Computed properties of SrYGa8 (C2/m)

This crystal was modelled from SrEuGa8 (C2/m; itself made from EuGa4 by substitution) by replacing Eu by Y.

Method
The geometry is from PBEsol (VASP, 500 eV cutoff) under symmetry constraints. Values from the machine-learned potential MACE-MPA-0 follow a separate relaxation.

Computing times, on virtual CPUs of a shared Intel Xeon server
Method | k-points | One run
PBEsol (VASP) | 8×8×4 | 95 s on 12 CPUs
r2SCAN (VASP) | 8×8×4 | 12 min on 6 CPUs
MACE-MPA-0 | n/a | under 1 s on 1 CPU
One run is the wall time to compute the 10-atom cell from scratch, at fixed geometry with those k-points, plus any analysis of its bands, orbitals and charges, which differs between methods.

The density of states is a broadened average over interpolated bands, and can be 20% or more from the value at the Fermi level itself.

Structure
The crystal is monoclinic, C2/m (No. 12), with a = 11.213 Å, b = 4.542 Å, c = 8.372 Å, β = 112.1°. Its sites are Ga 4i (0.6308, 0, 0.313), 4i (0.7663, 0, 0.126), 4i (0.2508, 0, 0.355), 4i (0.3955, 0, 0.179); Sr 2c (0, 0, 1/2); Y 2a (0, 0, 0).

Stability
At 0 K, MACE-MPA-0 finds no imaginary vibration in a supercell of 80 atoms.

Properties
Property | PBEsol | MACE-MPA-0
Formation energy (eV/atom) | −0.417 | −0.398
Volume per atom (Å³) | 19.76 | 20.42
Bulk modulus (GPa) | n/a | 46
Density of states at E_F (states/eV per atom) | 0.33 | n/a

It has no band gap in PBEsol, and the states at the Fermi level are mainly Ga p, Y d and Ga s.